Relaxed structures: In8N3P2As3

One point defect at a time was put into In8N3P2As3: N vacancy (site 2 of 3); P vacancy (site 2 of 2). The perfect cell has 32 atoms. Its lattice was held, and the atoms relaxed.

In8N3P2As3 (Pm), relaxed in r2SCAN:
{"group": "Pm", "cell": {"a": 6.905, "b": 3.979, "c": 13.245, "beta": 100.3}, "sites": [["As", "1b", 0.5039, 0.5, 0.0102], ["As", "1b", 0.7562, 0.5, 0.7473], ["As", "1b", 0.9905, 0.5, 0.4908], ["In", "1a", 0.2222, 0, 0.5485], ["In", "1a", 0.4719, 0, 0.3162], ["In", "1a", 0.7245, 0, 0.0811], ["In", "1a", 0.9467, 0, 0.8415], ["In", "1b", 0.1538, 0.5, 0.0588], ["In", "1b", 0.4366, 0.5, 0.814], ["In", "1b", 0.6478, 0.5, 0.5458], ["In", "1b", 0.9024, 0.5, 0.2956], ["N", "1a", 0.5032, 0, 0.4902], ["N", "1a", 0.7515, 0, 0.2501], ["N", "1a", 0.9983, 0, 0.0112], ["P", "1a", 0.2395, 0, 0.7462], ["P", "1b", 0.251, 0.5, 0.2525]]}

In8N3P2As3 (Pm), relaxed in PBEsol:
{"group": "Pm", "cell": {"a": 6.873, "b": 3.958, "c": 13.217, "beta": 100.14}, "sites": [["As", "1b", 0.5024, 0.5, 0.0097], ["As", "1b", 0.7601, 0.5, 0.7457], ["As", "1b", 0.9904, 0.5, 0.4909], ["In", "1a", 0.2224, 0, 0.5487], ["In", "1a", 0.4714, 0, 0.316], ["In", "1a", 0.7232, 0, 0.0818], ["In", "1a", 0.9471, 0, 0.8434], ["In", "1b", 0.1522, 0.5, 0.059], ["In", "1b", 0.4393, 0.5, 0.8139], ["In", "1b", 0.6459, 0.5, 0.5444], ["In", "1b", 0.9025, 0.5, 0.2954], ["N", "1a", 0.5029, 0, 0.4899], ["N", "1a", 0.7513, 0, 0.2505], ["N", "1a", 0.9973, 0, 0.012], ["P", "1a", 0.2402, 0, 0.7463], ["P", "1b", 0.2515, 0.5, 0.2524]]}

In8N3P2As3 (Pm), relaxed in r2SCAN+D3(BJ)-ATM:
{"group": "Pm", "cell": {"a": 6.881, "b": 3.966, "c": 13.203, "beta": 100.34}, "sites": [["As", "1b", 0.5038, 0.5, 0.0102], ["As", "1b", 0.7563, 0.5, 0.7471], ["As", "1b", 0.9902, 0.5, 0.4909], ["In", "1a", 0.2222, 0, 0.5485], ["In", "1a", 0.4722, 0, 0.3162], ["In", "1a", 0.7247, 0, 0.0811], ["In", "1a", 0.9468, 0, 0.8416], ["In", "1b", 0.1537, 0.5, 0.0588], ["In", "1b", 0.4366, 0.5, 0.814], ["In", "1b", 0.6473, 0.5, 0.5457], ["In", "1b", 0.9025, 0.5, 0.2956], ["N", "1a", 0.5033, 0, 0.4902], ["N", "1a", 0.7517, 0, 0.2502], ["N", "1a", 0.9985, 0, 0.0113], ["P", "1a", 0.239, 0, 0.746], ["P", "1b", 0.2511, 0.5, 0.2526]]}

A neutral N vacancy (site 2 of 3) in In8N3P2As3 (Pm), 32-atom cell, relaxed in r2SCAN:
31
Lattice="0 7.9588 0 6.9053 -3.9794 -0.0174 -4.5705 0 -13.0198" pbc="T T T"
In 2.34 0 -11.038
In 2.315 3.979 -10.929
In -1.13 2.056 -10.599
In -1.13 5.903 -10.599
P 0.075 0 -9.866
As 3.402 -1.97 -9.757
As 3.402 1.97 -9.757
P 0.098 3.979 -9.62
In -0.036 0 -7.309
In 3.744 -1.979 -7.159
In 3.744 1.979 -7.159
In -0.193 3.979 -7.047
N -2.154 0 -6.589
N 4.598 0 -6.404
As 1.295 -1.999 -6.242
As 1.295 1.999 -6.242
In 4.955 3.979 -4.479
In 4.293 0 -4.168
In 1.357 1.923 -3.648
In 1.357 6.035 -3.648
P 5.697 -1.953 -3.287
P 5.697 1.953 -3.287
N 2.296 0 -3.138
In 1.803 3.979 -1.391
In 2.115 0 -0.909
In 5.865 -2.029 -0.73
In 5.865 2.029 -0.73
N 6.796 0 -0.199
N -0.008 0 -0.105
As 3.318 2.145 -0.149
As 3.318 5.814 -0.149

A neutral N vacancy (site 2 of 3) in In8N3P2As3 (Pm), 32-atom cell, relaxed in PBEsol:
31
Lattice="0 7.9153 0 6.873 -3.9576 -0.0097 -4.5636 0 -13.0043" pbc="T T T"
In 2.321 0 -11.055
In 2.294 3.958 -10.943
In -1.144 2.045 -10.586
In -1.144 5.871 -10.586
P 0.077 0 -9.848
As 3.359 -1.957 -9.721
As 3.359 1.957 -9.721
P 0.1 3.958 -9.6
In -0.054 0 -7.289
In 3.721 -1.969 -7.119
In 3.721 1.969 -7.119
In -0.201 3.958 -7.031
N -2.16 0 -6.574
N 4.569 0 -6.385
As 1.276 -1.985 -6.222
As 1.276 1.985 -6.222
In 4.884 3.958 -4.449
In 4.277 0 -4.152
In 1.36 1.915 -3.632
In 1.36 6 -3.632
P 5.677 -1.941 -3.28
P 5.677 1.941 -3.28
N 2.296 0 -3.124
In 1.776 3.958 -1.426
In 2.125 0 -0.905
In 5.84 -2.023 -0.734
In 5.84 2.023 -0.734
N 6.76 0 -0.213
N 0.004 0 -0.12
As 3.302 2.161 -0.144
As 3.302 5.754 -0.144

A neutral N vacancy (site 2 of 3) in In8N3P2As3 (Pm), 32-atom cell, relaxed in r2SCAN+D3(BJ)-ATM:
31
Lattice="0 7.9322 0 6.8807 -3.9661 -0.02 -4.5493 0 -12.9756" pbc="T T T"
In 2.34 0 -11.01
In 2.308 3.966 -10.899
In -1.121 2.048 -10.563
In -1.121 5.884 -10.563
P 0.086 0 -9.831
As 3.392 -1.964 -9.725
As 3.392 1.964 -9.725
P 0.104 3.966 -9.584
In -0.033 0 -7.281
In 3.735 -1.973 -7.137
In 3.735 1.973 -7.137
In -0.189 3.966 -7.02
N -2.147 0 -6.568
N 4.582 0 -6.385
As 1.295 -1.993 -6.219
As 1.295 1.993 -6.219
In 4.916 3.966 -4.46
In 4.275 0 -4.156
In 1.357 1.923 -3.633
In 1.357 6.009 -3.633
P 5.677 -1.946 -3.281
P 5.677 1.946 -3.281
N 2.288 0 -3.127
In 1.799 3.966 -1.399
In 2.11 0 -0.905
In 5.846 -2.022 -0.733
In 5.846 2.022 -0.733
N 6.774 0 -0.208
N -0.007 0 -0.109
As 3.307 2.142 -0.15
As 3.307 5.79 -0.15

A neutral P vacancy (site 2 of 2) in In8N3P2As3 (Pm), 32-atom cell, spin-polarized, relaxed in r2SCAN:
31
Lattice="0 7.9588 0 6.9053 -3.9794 -0.0174 -4.5705 0 -13.0198" pbc="T T T"
As -1.043 -1.958 -13.012
As -1.043 1.958 -13.012
In 2.963 0 -11.206
In 2.181 3.979 -10.995
In -0.994 1.627 -10.396
In -0.994 6.332 -10.396
As 3.402 -2.051 -9.76
As 3.402 2.051 -9.76
P -0.073 3.979 -9.753
In -0.466 0 -7.226
In -0.316 3.979 -7.172
In 3.603 -1.952 -7.108
In 3.603 1.952 -7.108
As 1.086 1.938 -6.452
As 1.086 6.021 -6.452
N 4.509 0 -6.397
N 4.418 3.979 -6.418
In 4.357 3.979 -4.164
In 4.367 0 -4.133
In 1.323 1.964 -3.871
In 1.323 5.995 -3.871
P 5.725 -1.997 -3.298
N 2.287 0 -3.255
P 5.725 1.997 -3.298
N 2.292 3.979 -3.3
In 2.259 3.979 -1.11
In 2.16 0 -1.038
In 6.03 -1.993 -0.78
In 6.03 1.993 -0.78
N 0.077 0 -0.154
N 0.179 3.979 -0.248

A neutral P vacancy (site 2 of 2) in In8N3P2As3 (Pm), 32-atom cell, spin-polarized, relaxed in PBEsol:
31
Lattice="0 7.9153 0 6.873 -3.9576 -0.0097 -4.5636 0 -13.0043" pbc="T T T"
As -1.043 -1.951 -12.965
As -1.043 1.951 -12.965
In -3.878 3.958 -11.201
In 2.141 3.958 -10.998
In -1.026 1.617 -10.352
In -1.026 6.298 -10.352
As 3.339 -2.042 -9.729
As 3.339 2.042 -9.729
P -0.094 3.958 -9.731
In -0.485 0 -7.281
In -0.318 3.958 -7.154
In 3.573 -1.94 -7.083
In 3.573 1.94 -7.083
As 1.062 -1.911 -6.438
N 4.48 0 -6.379
As 1.062 1.911 -6.438
N 4.39 3.958 -6.413
In 4.347 3.958 -4.166
In 4.346 0 -4.121
In 1.317 1.949 -3.859
In 1.317 5.966 -3.859
P 5.696 -1.985 -3.286
P 5.696 1.985 -3.286
N 2.287 3.958 -3.305
N 2.279 0 -3.24
In 2.267 3.958 -1.12
In 2.165 0 -1.029
In 6.009 -1.978 -0.775
In 6.009 1.978 -0.775
N 0.193 3.958 -0.265
N 0.084 0 -0.165

A neutral P vacancy (site 2 of 2) in In8N3P2As3 (Pm), 32-atom cell, spin-polarized, relaxed in r2SCAN+D3(BJ)-ATM:
31
Lattice="0 7.9322 0 6.8807 -3.9661 -0.02 -4.5493 0 -12.9756" pbc="T T T"
As -1.031 -1.951 -12.956
As -1.031 1.951 -12.956
In 2.954 0 -11.171
In 2.173 3.966 -10.962
In -0.981 1.619 -10.344
In -0.981 6.313 -10.344
As 3.39 -2.044 -9.728
As 3.39 2.044 -9.728
P -0.068 3.966 -9.712
In -0.469 0 -7.263
In 3.587 -1.946 -7.085
In 3.587 1.946 -7.085
In -0.306 3.966 -7.137
As 1.079 -1.918 -6.432
N 4.494 0 -6.378
As 1.079 1.918 -6.432
N 4.406 3.966 -6.41
In 4.349 3.966 -4.164
In 4.352 0 -4.122
In 1.32 1.956 -3.858
In 1.32 5.976 -3.858
P 5.705 -1.99 -3.29
P 5.705 1.99 -3.29
N 2.288 3.966 -3.294
N 2.281 0 -3.241
In 2.258 3.966 -1.107
In 2.157 0 -1.031
In 6.009 -1.986 -0.78
In 6.009 1.986 -0.78
N 0.18 3.966 -0.252
N 0.078 0 -0.155
